Trigonal TbMn2Fe from first principles

The starting structure is that of HoFe3 (R-3m), with Ho replaced by Tb, and the Fe on one of its sites replaced by Mn.

Method
VASP relaxed the atoms and the lattice in PBE, with PBE PAW potentials (Mn_pv, Fe_pv, Tb_3), a 520 eV cutoff, Gaussian smearing of 0.1 eV and 6×6×6 k-points along the computed cell's own vectors. The spins are collinear and spin–orbit coupling is left out, so no moment has an orbital part. An atom's moment is the part within a sphere round it, so the atoms' moments needn't add up to the cell's. In a test, such moments on V to Ni lay typically 0.2 to 0.4 μB from measured ordered moments. In a test, a search of spin orders like the one below ended with antiparallel spins for three in four known antiferromagnets, and with parallel ones for seven in eight ferromagnets.

Computing times, on virtual CPUs of a shared server
Method | k-points | Work | Runs | Total CPU time
PBE (VASP) | 6×6×6 | 1 cell of 12 atoms, relaxed | 9 | 39 h
A total includes any relaxation, mostly from another method's geometry, and further runs for band edges, spin states, other properties or references, whose cells and meshes can differ.

The 4f electrons of Tb are frozen in the core, as in Tb³⁺, so no computed moment includes theirs. By Hund's rules the free ion has 9 μB, from spin and orbit together, and a crystal's field can lower that. The PBE formation energy is against the pure elements, each relaxed by the same method, and has no fitted corrections. In a test on known compounds, such values lay typically 0.05 eV per atom from measured enthalpies, and over 0.18 in one case of ten.

Results
Net spin moment of the 12-atom cell, without the 4f electrons of Tb: PBE gives 12.47 μB
Formation energy: PBE gives 0.102 eV/atom
Volume: PBE gives 15.05 Å³ per atom

In PBE the state given has parallel spins, and no gap or one of under 0.1 eV. Its spins started with sizes of 4 μB on Mn and 3 μB on Fe. The crystal was first relaxed from a start with parallel spins, and two other patterns of signs were then tried at that geometry. The first state is the one given. The nearest other had antiparallel spins that cancel, and lay 2 meV per atom of Fe or Mn above it. So small a difference leaves the true order open. The relaxation kept the symmetry of the atoms and their starting spins. Any distortions of under 0.02 Å were then averaged out.

As the formation energy is positive, the crystal is unstable against its elements in this method.

Structure
The crystal is trigonal (R-3m). Its 12-atom cell in extended XYZ format, in Å:
12
Lattice="2.5233 4.3704 0 -2.5233 4.3704 0 0 -2.9136 8.1897" pbc="T T T"
Mn 1.24 3.629 6.232
Mn -1.24 3.629 6.232
Mn 0 1.482 6.232
Mn 0 4.345 1.958
Mn -1.24 2.198 1.958
Mn 1.24 2.198 1.958
Fe 0 2.914 4.095
Fe 0 5.827 0.038
Fe 0 0 8.152
Tb 0 0 0
Tb 0 5.827 4.707
Tb 0 0 3.483

Spin moments in μB, without the 4f electrons of Tb, in the same order of atoms:
PBE: 1.35 1.35 1.35 1.35 1.35 1.35 1.48 1.77 1.77 −0.22 −0.23 −0.23